Relaxed structures: InGa2AlSb4

Hydrostatic pressure was applied to InGa2AlSb4. The atoms and the lattice relaxed at each pressure.

InGa2AlSb4 (Cm), relaxed in PBEsol (Quantum ESPRESSO):
{"group": "Cm", "cell": {"a": 14.596, "b": 4.399, "c": 7.616, "beta": 100.04}, "sites": [["Al", "2a", 0, 0.5, 0.4995], ["Ga", "2a", 0.248, 0, 0.7461], ["Ga", "2a", 0.2516, 0.5, 0.2543], ["In", "2a", 0.0008, 0, 0.001], ["Sb", "2a", 0.186, 0.5, 0.5619], ["Sb", "2a", 0.196, 0, 0.0654], ["Sb", "2a", 0.4318, 0, 0.7979], ["Sb", "2a", 0.4359, 0.5, 0.324]]}

InGa2AlSb4 (Cm), relaxed in LDA (SIESTA):
{"group": "Cm", "cell": {"a": 14.538, "b": 4.383, "c": 7.585, "beta": 100.05}, "sites": [["Al", "2a", 0.0001, 0.5, 0.4994], ["Ga", "2a", 0.2481, 0, 0.746], ["Ga", "2a", 0.2515, 0.5, 0.2541], ["In", "2a", 0.0006, 0, 0.0012], ["Sb", "2a", 0.1861, 0.5, 0.5618], ["Sb", "2a", 0.1958, 0, 0.0652], ["Sb", "2a", 0.4319, 0, 0.7983], ["Sb", "2a", 0.4359, 0.5, 0.3241]]}

InGa2AlSb4 (Cm), at 1.5 GPa, relaxed in PBEsol (Quantum ESPRESSO):
{"group": "Cm", "cell": {"a": 14.458, "b": 4.358, "c": 7.538, "beta": 100.06}, "sites": [["Al", "2a", 0.0001, 0.5, 0.499], ["Ga", "2a", 0.2479, 0, 0.7458], ["Ga", "2a", 0.2514, 0.5, 0.2546], ["In", "2a", 0.0009, 0, 0.001], ["Sb", "2a", 0.1859, 0.5, 0.5621], ["Sb", "2a", 0.1963, 0, 0.0657], ["Sb", "2a", 0.4317, 0, 0.7976], ["Sb", "2a", 0.4358, 0.5, 0.3242]]}

InGa2AlSb4 (Cm), at 1.5 GPa, relaxed in PBE (GPAW):
{"group": "Cm", "cell": {"a": 14.652, "b": 4.418, "c": 7.649, "beta": 100.03}, "sites": [["Al", "2a", 0.4999, 0, 0.4995], ["Ga", "2a", 0.2479, 0, 0.7456], ["Ga", "2a", 0.2516, 0.5, 0.2545], ["In", "2a", 0.0008, 0, 0.0011], ["Sb", "2a", 0.1854, 0.5, 0.5616], ["Sb", "2a", 0.196, 0, 0.0654], ["Sb", "2a", 0.432, 0, 0.7976], ["Sb", "2a", 0.4364, 0.5, 0.3248]]}

InGa2AlSb4 (Cm), at 1.5 GPa, relaxed in LDA (SIESTA):
{"group": "Cm", "cell": {"a": 14.411, "b": 4.343, "c": 7.512, "beta": 100.06}, "sites": [["Al", "2a", 0.0001, 0.5, 0.499], ["Ga", "2a", 0.2481, 0, 0.7459], ["Ga", "2a", 0.2515, 0.5, 0.2542], ["In", "2a", 0.0007, 0, 0.0012], ["Sb", "2a", 0.186, 0.5, 0.562], ["Sb", "2a", 0.196, 0, 0.0654], ["Sb", "2a", 0.4318, 0, 0.798], ["Sb", "2a", 0.4358, 0.5, 0.3242]]}

InGa2AlSb4 (Cm), at 3 GPa, relaxed in PBEsol (Quantum ESPRESSO):
{"group": "Cm", "cell": {"a": 14.343, "b": 4.322, "c": 7.47, "beta": 100.06}, "sites": [["Al", "2a", 0.0002, 0.5, 0.4988], ["Ga", "2a", 0.2478, 0, 0.7457], ["Ga", "2a", 0.2514, 0.5, 0.2546], ["In", "2a", 0.0011, 0, 0.0011], ["Sb", "2a", 0.1858, 0.5, 0.5622], ["Sb", "2a", 0.1964, 0, 0.0658], ["Sb", "2a", 0.4316, 0, 0.7975], ["Sb", "2a", 0.4357, 0.5, 0.3244]]}

InGa2AlSb4 (Cm), at 3 GPa, relaxed in PBE (GPAW):
{"group": "Cm", "cell": {"a": 14.52, "b": 4.378, "c": 7.575, "beta": 100.04}, "sites": [["Al", "2a", 0.5, 0, 0.4991], ["Ga", "2a", 0.2478, 0, 0.7455], ["Ga", "2a", 0.2516, 0.5, 0.2547], ["In", "2a", 0.0009, 0, 0.0011], ["Sb", "2a", 0.1853, 0.5, 0.5618], ["Sb", "2a", 0.1962, 0, 0.0655], ["Sb", "2a", 0.4319, 0, 0.7974], ["Sb", "2a", 0.4363, 0.5, 0.3248]]}

InGa2AlSb4 (Cm), at 3 GPa, relaxed in LDA (SIESTA):
{"group": "Cm", "cell": {"a": 14.301, "b": 4.309, "c": 7.448, "beta": 100.06}, "sites": [["Al", "2a", 0.0003, 0.5, 0.4988], ["Ga", "2a", 0.248, 0, 0.7458], ["Ga", "2a", 0.2514, 0.5, 0.2543], ["In", "2a", 0.0009, 0, 0.0013], ["Sb", "2a", 0.186, 0.5, 0.5621], ["Sb", "2a", 0.1961, 0, 0.0655], ["Sb", "2a", 0.4317, 0, 0.7978], ["Sb", "2a", 0.4357, 0.5, 0.3245]]}

InGa2AlSb4 (Cm), at 4.5 GPa, relaxed in PBEsol (Quantum ESPRESSO):
{"group": "Cm", "cell": {"a": 14.243, "b": 4.29, "c": 7.412, "beta": 100.06}, "sites": [["Al", "2a", 0.0003, 0.5, 0.4987], ["Ga", "2a", 0.2478, 0, 0.7455], ["Ga", "2a", 0.2513, 0.5, 0.2546], ["In", "2a", 0.0013, 0, 0.0014], ["Sb", "2a", 0.1858, 0.5, 0.5621], ["Sb", "2a", 0.1966, 0, 0.0657], ["Sb", "2a", 0.4315, 0, 0.7974], ["Sb", "2a", 0.4356, 0.5, 0.3246]]}

InGa2AlSb4 (Cm), at 4.5 GPa, relaxed in PBE (GPAW):
{"group": "Cm", "cell": {"a": 14.407, "b": 4.342, "c": 7.508, "beta": 100.05}, "sites": [["Al", "2a", 0, 0.5, 0.4989], ["Ga", "2a", 0.2478, 0, 0.7454], ["Ga", "2a", 0.2515, 0.5, 0.2547], ["In", "2a", 0.0011, 0, 0.0012], ["Sb", "2a", 0.1853, 0.5, 0.5619], ["Sb", "2a", 0.1963, 0, 0.0656], ["Sb", "2a", 0.4318, 0, 0.7973], ["Sb", "2a", 0.4361, 0.5, 0.325]]}

InGa2AlSb4 (Cm), at 4.5 GPa, relaxed in LDA (SIESTA):
{"group": "Cm", "cell": {"a": 14.203, "b": 4.278, "c": 7.393, "beta": 100.06}, "sites": [["Al", "2a", 0.0004, 0.5, 0.4986], ["Ga", "2a", 0.2479, 0, 0.7457], ["Ga", "2a", 0.2513, 0.5, 0.2544], ["In", "2a", 0.001, 0, 0.0015], ["Sb", "2a", 0.1859, 0.5, 0.5622], ["Sb", "2a", 0.1963, 0, 0.0656], ["Sb", "2a", 0.4316, 0, 0.7975], ["Sb", "2a", 0.4356, 0.5, 0.3246]]}

InGa2AlSb4 (Cm), at 6 GPa, relaxed in PBEsol (Quantum ESPRESSO):
{"group": "Cm", "cell": {"a": 14.15, "b": 4.261, "c": 7.36, "beta": 100.06}, "sites": [["Al", "2a", 0.0004, 0.5, 0.4985], ["Ga", "2a", 0.2477, 0, 0.7454], ["Ga", "2a", 0.2512, 0.5, 0.2547], ["In", "2a", 0.0015, 0, 0.0015], ["Sb", "2a", 0.1858, 0.5, 0.5623], ["Sb", "2a", 0.1967, 0, 0.0658], ["Sb", "2a", 0.4313, 0, 0.7971], ["Sb", "2a", 0.4355, 0.5, 0.3247]]}

InGa2AlSb4 (Cm), at 6 GPa, relaxed in PBE (GPAW):
{"group": "Cm", "cell": {"a": 14.305, "b": 4.31, "c": 7.451, "beta": 100.05}, "sites": [["Al", "2a", 0.0001, 0.5, 0.4987], ["Ga", "2a", 0.2477, 0, 0.7453], ["Ga", "2a", 0.2514, 0.5, 0.2548], ["In", "2a", 0.0012, 0, 0.0014], ["Sb", "2a", 0.1853, 0.5, 0.562], ["Sb", "2a", 0.1965, 0, 0.0657], ["Sb", "2a", 0.4318, 0, 0.7971], ["Sb", "2a", 0.436, 0.5, 0.3251]]}

InGa2AlSb4 (Cm), at 6 GPa, relaxed in LDA (SIESTA):
{"group": "Cm", "cell": {"a": 14.114, "b": 4.25, "c": 7.343, "beta": 100.07}, "sites": [["Al", "2a", 0.0005, 0.5, 0.4984], ["Ga", "2a", 0.2478, 0, 0.7456], ["Ga", "2a", 0.2512, 0.5, 0.2545], ["In", "2a", 0.0012, 0, 0.0016], ["Sb", "2a", 0.1859, 0.5, 0.5623], ["Sb", "2a", 0.1964, 0, 0.0656], ["Sb", "2a", 0.4316, 0, 0.7972], ["Sb", "2a", 0.4355, 0.5, 0.3248]]}
